Relaxed structures: Ti3Ir2Pt

The outermost plane of Ir on both faces of a (101) film of Ti3Ir2Pt was replaced by Co, Ni or Rh. The film has 24 atoms in its cell. They relaxed, at the in-plane lattice that an earlier step gave it.

A (101) film of Ti3Ir2Pt, about 11 Å thick ({301} on the underlying tetragonal axes), relaxed in PBEsol:
24
Lattice="11.1525 0 0 0 2.8679 0 0 0 23.1918" pbc="T T F"
Ir 1.466 1.434 6.653
Ti 7.063 0 6.858
Ti 10.641 0 7.273
Pt 4.947 1.434 7.54
Ti 2.759 0 8.261
Ir 8.645 1.434 8.283
Ti 6.36 0 9.308
Ir 0.646 1.434 9.282
Ti 9.75 0 10.149
Pt 3.933 1.434 10.221
Ir 7.762 1.434 11.154
Ti 1.844 0 11.296
Ti 5.623 0 11.896
Ir 10.857 1.434 12.038
Ti 8.869 0 13.042
Pt 3.534 1.434 12.97
Ti 1.106 0 13.884
Ir 6.82 1.434 13.91
Ti 4.707 0 14.931
Ir 9.974 1.434 14.909
Pt 2.52 1.434 15.652
Ti 7.978 0 15.918
Ti 0.403 0 16.334
Ir 6 1.434 16.539

A (101) film of Ti3Ir2Pt, about 11 Å thick ({301} on the underlying tetragonal axes), relaxed in r2SCAN:
24
Lattice="11.1525 0 0 0 2.8679 0 0 0 23.1918" pbc="T T F"
Ir 1.503 1.434 6.572
Ti 7.093 0 6.838
Ti 10.694 0 7.231
Pt 4.967 1.434 7.478
Ti 2.784 0 8.194
Ir 8.718 1.434 8.237
Ti 6.372 0 9.261
Ir 0.696 1.434 9.269
Ti 9.777 0 10.14
Pt 3.883 1.434 10.193
Ir 7.772 1.434 11.137
Ti 1.852 0 11.34
Ti 5.615 0 11.852
Ir 10.847 1.434 12.055
Pt 3.583 1.434 12.998
Ti 8.842 0 13.052
Ti 1.094 0 13.931
Ir 6.771 1.434 13.923
Ti 4.682 0 14.998
Ir 9.901 1.434 14.955
Pt 2.5 1.434 15.714
Ti 7.925 0 15.96
Ti 0.373 0 16.354
Ir 5.964 1.434 16.619

A (101) film of Ti3Ir2Pt, about 11 Å thick ({301} on the underlying tetragonal axes), with Co for the outermost Ir, spin-polarized, relaxed in PBEsol:
24
Lattice="11.1525 0 0 0 2.8679 0 0 0 22.8853" pbc="T T F"
Co 1.506 1.434 6.636
Ti 7.127 0 6.717
Ti 10.825 0 7.192
Pt 4.973 1.434 7.35
Ti 2.756 0 8.042
Ir 8.719 1.434 8.116
Ti 6.364 0 9.122
Ir 0.768 1.434 9.199
Ti 9.811 0 10.002
Pt 3.857 1.434 10.038
Ir 7.782 1.434 10.951
Ti 1.864 0 11.242
Ti 5.602 0 11.643
Ir 10.837 1.434 11.934
Pt 3.61 1.434 12.847
Ti 8.808 0 12.884
Ir 6.699 1.434 13.687
Ti 1.103 0 13.764
Ti 4.711 0 14.843
Ir 9.9 1.434 14.77
Pt 2.493 1.434 15.536
Ti 7.794 0 15.693
Ti 0.339 0 16.168
Co 5.961 1.434 16.25

A (101) film of Ti3Ir2Pt, about 11 Å thick ({301} on the underlying tetragonal axes), with Co for the outermost Ir, spin-polarized, relaxed in r2SCAN (doubtful):
24
Lattice="11.1525 0 0 0 2.8679 0 0 0 22.8853" pbc="T T F"
Co 1.633 1.434 6.412
Ti 7.173 0 6.648
Ti 10.9 0 7.087
Pt 5.003 1.434 7.297
Ti 2.777 0 7.998
Ir 8.846 1.434 8.036
Ti 6.395 0 9.095
Ir 0.768 1.434 9.144
Ti 9.821 0 9.977
Pt 3.847 1.434 10.019
Ir 7.812 1.434 10.947
Ti 1.867 0 11.238
Ti 5.6 0 11.647
Ir 10.807 1.434 11.939
Ti 8.798 0 12.908
Pt 3.62 1.434 12.867
Ir 6.698 1.434 13.741
Ti 1.071 0 13.791
Ir 9.773 1.434 14.849
Ti 4.69 0 14.887
Pt 2.463 1.434 15.588
Ti 7.719 0 15.798
Ti 0.293 0 16.237
Co 5.833 1.434 16.474

A (101) film of Ti3Ir2Pt, about 11 Å thick ({301} on the underlying tetragonal axes), with Ni for the outermost Ir, relaxed in PBEsol:
24
Lattice="11.1525 0 0 0 2.8679 0 0 0 22.8853" pbc="T T F"
Ni 1.421 1.434 6.567
Ti 7.104 0 6.652
Pt 4.953 1.434 7.316
Ti 10.693 0 7.353
Ti 2.771 0 8.01
Ir 8.551 1.434 8.152
Ti 6.304 0 9.119
Ir 0.882 1.434 9.227
Ti 9.831 0 10.007
Pt 3.841 1.434 10.02
Ir 7.771 1.434 10.943
Ti 1.88 0 11.255
Ti 5.587 0 11.63
Ir 10.848 1.434 11.942
Ti 8.788 0 12.878
Pt 3.625 1.434 12.865
Ir 6.584 1.434 13.658
Ti 1.163 0 13.767
Ir 10.068 1.434 14.734
Ti 4.695 0 14.875
Ti 7.926 0 15.532
Pt 2.513 1.434 15.569
Ti 0.362 0 16.233
Ni 6.045 1.434 16.318

A (101) film of Ti3Ir2Pt, about 11 Å thick ({301} on the underlying tetragonal axes), with Ni for the outermost Ir, relaxed in r2SCAN:
24
Lattice="11.1525 0 0 0 2.8679 0 0 0 22.8853" pbc="T T F"
Ni 1.971 1.434 6.21
Ti 7.287 0 6.725
Ti 0.001 0 7.089
Pt 5.096 1.434 7.317
Ir 9.082 1.434 7.913
Ti 2.833 0 7.966
Ti 6.442 0 9.103
Ir 0.812 1.434 9.2
Ti 9.843 0 9.958
Pt 3.83 1.434 10.017
Ir 7.839 1.434 10.91
Ti 1.867 0 11.268
Ti 5.6 0 11.617
Ir 10.78 1.434 11.975
Ti 8.776 0 12.927
Pt 3.636 1.434 12.868
Ir 6.654 1.434 13.685
Ti 1.025 0 13.782
Ti 4.633 0 14.92
Ir 9.537 1.434 14.973
Pt 2.37 1.434 15.569
Ti 7.466 0 15.797
Ti 0.18 0 16.16
Ni 5.495 1.434 16.675

A (101) film of Ti3Ir2Pt, about 11 Å thick ({301} on the underlying tetragonal axes), with Rh for the outermost Ir, relaxed in PBEsol:
24
Lattice="11.1525 0 0 0 2.8679 0 0 0 22.8853" pbc="T T F"
Rh 1.398 1.434 6.488
Ti 7.116 0 6.646
Pt 4.964 1.434 7.304
Ti 10.659 0 7.356
Ti 2.79 0 7.998
Ir 8.521 1.434 8.169
Ti 6.286 0 9.123
Ir 0.88 1.434 9.233
Ti 9.82 0 10.011
Pt 3.849 1.434 10.014
Ir 7.753 1.434 10.953
Ti 1.882 0 11.241
Ti 5.584 0 11.644
Ir 10.866 1.434 11.932
Ti 8.799 0 12.874
Pt 3.618 1.434 12.871
Ir 6.587 1.434 13.653
Ti 1.18 0 13.762
Ir 10.098 1.434 14.716
Ti 4.677 0 14.888
Ti 7.96 0 15.53
Pt 2.502 1.434 15.581
Ti 0.35 0 16.239
Rh 6.068 1.434 16.397

A (101) film of Ti3Ir2Pt, about 11 Å thick ({301} on the underlying tetragonal axes), with Rh for the outermost Ir, relaxed in r2SCAN:
24
Lattice="11.1525 0 0 0 2.8679 0 0 0 22.8853" pbc="T T F"
Rh 1.413 1.434 6.426
Ti 7.103 0 6.641
Pt 4.944 1.434 7.243
Ti 10.689 0 7.288
Ti 2.789 0 7.988
Ir 8.577 1.434 8.126
Ti 6.295 0 9.076
Ir 0.88 1.434 9.222
Ti 9.83 0 9.998
Pt 3.828 1.434 10.007
Ir 7.775 1.434 10.944
Ti 1.873 0 11.275
Ti 5.593 0 11.61
Ir 10.844 1.434 11.941
Ti 8.789 0 12.887
Pt 3.638 1.434 12.878
Ir 6.586 1.434 13.664
Ti 1.171 0 13.809
Ir 10.042 1.434 14.759
Ti 4.677 0 14.898
Ti 7.93 0 15.597
Pt 2.522 1.434 15.642
Ti 0.363 0 16.244
Rh 6.053 1.434 16.459
